Relaxed structures: La3PAs2

In La3PAs2, a fraction x of the La atoms was replaced by Y. Every composition used one cell of 12 atoms with 6 of these sites, and the atoms and the lattice relaxed.

La3PAs2 (Immm), relaxed in PBEsol (VASP):
{"group": "Immm", "cell": {"a": 4.287, "b": 6.067, "c": 12.869}, "sites": [["As", "4j", 0, 0.5, 0.3325], ["La", "2a", 0, 0, 0], ["La", "4i", 0, 0, 0.337], ["P", "2d", 0, 0.5, 0]]}

La5YP2As4 (C2/m), relaxed in PBEsol (VASP):
{"group": "C2/m", "cell": {"a": 7.36, "b": 12.752, "c": 7.36, "beta": 109.59}, "sites": [["As", "8j", 0.2446, 0.164, 0.2449], ["La", "2d", 0, 0.5, 0.5], ["La", "4g", 0, 0.3376, 0], ["La", "4h", 0, 0.1641, 0.5], ["P", "4i", 0.2438, 0, 0.7537], ["Y", "2a", 0, 0, 0]]}

La3Y3P2As4 (C2), relaxed in PBEsol (VASP):
{"group": "C2", "cell": {"a": 7.214, "b": 12.483, "c": 7.215, "beta": 109.53}, "sites": [["As", "4c", 0.2439, 0.1748, 0.2536], ["As", "4c", 0.2447, 0.3289, 0.7454], ["La", "2a", 0, 0.6617, 0], ["La", "2a", 0, 0.9992, 0], ["La", "2b", 0, 0.5018, 0.5], ["P", "4c", 0.2446, 0.9964, 0.7448], ["Y", "2a", 0, 0.3382, 0], ["Y", "2b", 0, 0.1616, 0.5], ["Y", "2b", 0, 0.8373, 0.5]]}

LaY5P2As4 (C2/m), relaxed in PBEsol (VASP):
{"group": "C2/m", "cell": {"a": 7.058, "b": 12.23, "c": 7.06, "beta": 109.48}, "sites": [["As", "8j", 0.2445, 0.1713, 0.2449], ["La", "2d", 0, 0.5, 0.5], ["P", "4i", 0.2439, 0, 0.7537], ["Y", "2a", 0, 0, 0], ["Y", "4g", 0, 0.3393, 0], ["Y", "4h", 0, 0.163, 0.5]]}

Y3PAs2 (Immm), relaxed in r2SCAN (VASP):
{"group": "Immm", "cell": {"a": 4.083, "b": 5.78, "c": 12.258}, "sites": [["As", "4j", 0, 0.5, 0.3326], ["P", "2d", 0, 0.5, 0], ["Y", "2a", 0, 0, 0], ["Y", "4i", 0, 0, 0.3372]]}
